Relaxed structures: Ti3AuN2

One point defect at a time was put into Ti3AuN2: Au vacancy; Ti-on-Au antisite. The perfect cell has 48 atoms. Its lattice was held, and the atoms relaxed.

Ti3AuN2 (P63/mmc), relaxed in PBEsol:
{"group": "P6_3/mmc", "cell": {"a": 3.011, "c": 18.082}, "sites": [["Au", "2b", 0, 0, 0.25], ["N", "4f", "1/3", "2/3", 0.5688], ["Ti", "2a", 0, 0, 0], ["Ti", "4f", "1/3", "2/3", 0.1265]]}

A neutral Au vacancy in Ti3AuN2 (P63/mmc), 48-atom cell, relaxed in r2SCAN:
{"group": "P-6m2", "cell": {"a": 6.075, "c": 18.16}, "sites": [["Au", "1b", 0, 0, 0.5], ["Au", "3j", 0.5017, 0.0035, 0], ["Au", "3k", 0.0002, 0.5001, 0.5], ["N", "2h", "1/3", "2/3", 0.1788], ["N", "2i", "2/3", "1/3", 0.3177], ["N", "6n", 0.1672, 0.3345, 0.3176], ["N", "6n", 0.3322, 0.1661, 0.1797], ["Ti", "2g", 0, 0, 0.2496], ["Ti", "2h", "1/3", "2/3", 0.3763], ["Ti", "2i", "2/3", "1/3", 0.1214], ["Ti", "6n", 0.1661, 0.3323, 0.1208], ["Ti", "6n", 0.3326, 0.1663, 0.3763], ["Ti", "6n", 0.5002, 0.0003, 0.2484]]}

A neutral Au vacancy in Ti3AuN2 (P63/mmc), 48-atom cell, relaxed in PBEsol:
{"group": "P-6m2", "cell": {"a": 6.023, "c": 18.082}, "sites": [["Au", "1b", 0, 0, 0.5], ["Au", "3j", 0.5017, 0.0035, 0], ["Au", "3k", 0.0001, 0.5, 0.5], ["N", "2h", "1/3", "2/3", 0.1786], ["N", "2i", "2/3", "1/3", 0.3175], ["N", "6n", 0.1671, 0.3342, 0.3176], ["N", "6n", 0.3317, 0.1659, 0.1795], ["Ti", "2g", 0, 0, 0.249], ["Ti", "2h", "1/3", "2/3", 0.3756], ["Ti", "2i", "2/3", "1/3", 0.1219], ["Ti", "6n", 0.1672, 0.3343, 0.1214], ["Ti", "6n", 0.3327, 0.1664, 0.3757], ["Ti", "6n", 0.5002, 0.0004, 0.2485]]}

A neutral Ti-on-Au antisite in Ti3AuN2 (P63/mmc), 48-atom cell, relaxed in r2SCAN:
{"group": "P-6m2", "cell": {"a": 6.075, "c": 18.16}, "sites": [["Au", "1b", 0, 0, 0.5], ["Au", "3j", 0.0056, 0.5028, 0], ["Au", "3k", 0, 0.5, 0.5], ["N", "2h", "1/3", "2/3", 0.1814], ["N", "2i", "2/3", "1/3", 0.3188], ["N", "6n", 0.1668, 0.3336, 0.3197], ["N", "6n", 0.3346, 0.1673, 0.1831], ["Ti", "1a", 0, 0, 0], ["Ti", "2g", 0, 0, 0.2523], ["Ti", "2h", "1/3", "2/3", 0.3774], ["Ti", "2i", "2/3", "1/3", 0.1206], ["Ti", "6n", 0.165, 0.33, 0.1252], ["Ti", "6n", 0.3334, 0.1667, 0.378], ["Ti", "6n", 0.5002, 0.0005, 0.251]]}

A neutral Ti-on-Au antisite in Ti3AuN2 (P63/mmc), 48-atom cell, relaxed in PBEsol:
{"group": "P-6m2", "cell": {"a": 6.023, "c": 18.082}, "sites": [["Au", "1b", 0, 0, 0.5], ["Au", "3j", 0.0047, 0.5024, 0], ["Au", "3k", 0.5, 0.0001, 0.5], ["N", "2h", "1/3", "2/3", 0.181], ["N", "2i", "2/3", "1/3", 0.3185], ["N", "6n", 0.1668, 0.3336, 0.3194], ["N", "6n", 0.3342, 0.1671, 0.1826], ["Ti", "1a", 0, 0, 0], ["Ti", "2g", 0, 0, 0.2516], ["Ti", "2h", "1/3", "2/3", 0.3767], ["Ti", "2i", "2/3", "1/3", 0.1211], ["Ti", "6n", 0.1657, 0.3313, 0.1252], ["Ti", "6n", 0.3334, 0.1667, 0.3773], ["Ti", "6n", 0.5003, 0.0007, 0.2508]]}
